Relaxed structures: HgAlSBr

In HgAlSBr, a fraction x of the Br atoms was replaced by I. Every composition used one cell of 12 atoms with 3 of these sites, and the atoms and the lattice relaxed.

HgAlSBr (P3m1), relaxed in PBEsol (our DFT code):
{"group": "P3m1", "cell": {"a": 3.621, "c": 9.454}, "sites": [["Al", "1a", 0, 0, 0.5683], ["Br", "1a", 0, 0, 0.3317], ["Hg", "1b", "1/3", "2/3", 0.0094], ["S", "1c", "2/3", "1/3", 0.6733]]}

HgAlSBr (P3m1), relaxed in SOGGA (VASP):
{"group": "P3m1", "cell": {"a": 3.599, "c": 9.343}, "sites": [["Al", "1c", "2/3", "1/3", 0.4315], ["Br", "1c", "2/3", "1/3", 0.6708], ["Hg", "1a", 0, 0, 0.9911], ["S", "1b", "1/3", "2/3", 0.324]]}

HgAlSBr (P3m1), relaxed in r2SCAN (our DFT code):
{"group": "P3m1", "cell": {"a": 3.662, "c": 9.706}, "sites": [["Al", "1c", "2/3", "1/3", 0.4318], ["Br", "1c", "2/3", "1/3", 0.6618], ["Hg", "1a", 0, 0, 0.9899], ["S", "1b", "1/3", "2/3", 0.3337]]}

HgAlSBr (P3m1), relaxed in optB88-vdW (CP2K):
{"group": "P3m1", "cell": {"a": 3.668, "c": 9.547}, "sites": [["Al", "1a", 0, 0, 0.5705], ["Br", "1a", 0, 0, 0.3349], ["Hg", "1c", "2/3", "1/3", 0.0053], ["S", "1b", "1/3", "2/3", 0.672]]}

Hg3Al3S3IBr2 (P31m), relaxed in SOGGA (VASP):
{"group": "P31m", "cell": {"a": 6.296, "c": 9.416}, "sites": [["Al", "1a", 0, 0, 0.4483], ["Al", "2b", "1/3", "2/3", 0.4235], ["Br", "2b", "1/3", "2/3", 0.6608], ["Hg", "3c", 0, 0.4535, 0.9805], ["I", "1a", 0, 0, 0.7113], ["S", "3c", 0, 0.6759, 0.3273]]}

Hg3Al3S3IBr2 (P31m), relaxed in r2SCAN (our DFT code):
{"group": "P31m", "cell": {"a": 6.401, "c": 9.768}, "sites": [["Al", "1a", 0, 0, 0.5623], ["Al", "2b", "1/3", "2/3", 0.575], ["Br", "2b", "1/3", "2/3", 0.3466], ["Hg", "3c", 0, 0.6072, 0.0109], ["I", "1a", 0, 0, 0.3098], ["S", "3c", 0, 0.3291, 0.6667]]}

Hg3Al3S3IBr2 (P31m), relaxed in optB88-vdW (CP2K):
{"group": "P31m", "cell": {"a": 6.408, "c": 9.647}, "sites": [["Al", "1a", 0, 0, 0.4338], ["Al", "2b", "1/3", "2/3", 0.4222], ["Br", "2b", "1/3", "2/3", 0.6552], ["Hg", "3c", 0, 0.3666, 0.9974], ["I", "1a", 0, 0, 0.6911], ["S", "3c", 0, 0.6703, 0.3267]]}

Hg3Al3S3I2Br (P31m), relaxed in SOGGA (VASP):
{"group": "P31m", "cell": {"a": 6.347, "c": 9.412}, "sites": [["Al", "1a", 0, 0, 0.4183], ["Al", "2b", "1/3", "2/3", 0.4291], ["Br", "1a", 0, 0, 0.6556], ["Hg", "3c", 0, 0.699, 0.9906], ["I", "2b", "1/3", "2/3", 0.6908], ["S", "3c", 0, 0.3369, 0.3221]]}

Hg3Al3S3I2Br (P31m), relaxed in r2SCAN (our DFT code):
{"group": "P31m", "cell": {"a": 6.458, "c": 9.866}, "sites": [["Al", "1a", 0, 0, 0.5796], ["Al", "2b", "1/3", "2/3", 0.5725], ["Br", "1a", 0, 0, 0.3537], ["Hg", "3c", 0, 0.6832, 0.0056], ["I", "2b", "1/3", "2/3", 0.3234], ["S", "3c", 0, 0.3354, 0.6687]]}

Hg3Al3S3I2Br (P31m), relaxed in optB88-vdW (CP2K):
{"group": "P31m", "cell": {"a": 6.477, "c": 9.738}, "sites": [["Al", "1a", 0, 0, 0.4171], ["Al", "2b", "1/3", "2/3", 0.4253], ["Br", "1a", 0, 0, 0.6479], ["Hg", "3c", 0, 0.6868, 0.0004], ["I", "2b", "1/3", "2/3", 0.6794], ["S", "3c", 0, 0.3356, 0.3254]]}

HgAlSI (P3m1), relaxed in PBEsol (our DFT code):
{"group": "P3m1", "cell": {"a": 3.724, "c": 9.557}, "sites": [["Al", "1a", 0, 0, 0.5774], ["Hg", "1b", "1/3", "2/3", 0.0086], ["I", "1a", 0, 0, 0.3203], ["S", "1c", "2/3", "1/3", 0.6764]]}

HgAlSI (P3m1), relaxed in SOGGA (VASP):
{"group": "P3m1", "cell": {"a": 3.702, "c": 9.441}, "sites": [["Al", "1a", 0, 0, 0.5776], ["Hg", "1b", "1/3", "2/3", 0.0088], ["I", "1a", 0, 0, 0.3174], ["S", "1c", "2/3", "1/3", 0.6789]]}

HgAlSI (P3m1), relaxed in optB88-vdW (CP2K):
{"group": "P3m1", "cell": {"a": 3.784, "c": 9.787}, "sites": [["Al", "1a", 0, 0, 0.5807], ["Hg", "1b", "1/3", "2/3", 0.9979], ["I", "1a", 0, 0, 0.3282], ["S", "1c", "2/3", "1/3", 0.6759]]}
